Relaxed structures: BiSbSeTe2

Sheets with different numbers of (0001) layers were taken from layered BiSbSeTe2, stacked as in the bulk. Each sheet stands free in vacuum, and its atoms and in-plane lattice relaxed.

A sheet of BiSbSeTe2 (R3m), 2 layers, relaxed in PBE+D3(BJ) (Quantum ESPRESSO):
10
Lattice="4.2252 0 0 -2.1126 3.6591 0 0 0 29.9623" pbc="T T F"
Te 0 2.439 6.457
Sb 0 0 8.18
Se 2.113 1.22 9.943
Bi 0 2.439 11.809
Te 0 0 13.625
Te 2.113 1.22 16.337
Sb 0 2.439 18.07
Se 0 0 19.827
Bi 2.113 1.22 21.698
Te 0 2.439 23.502
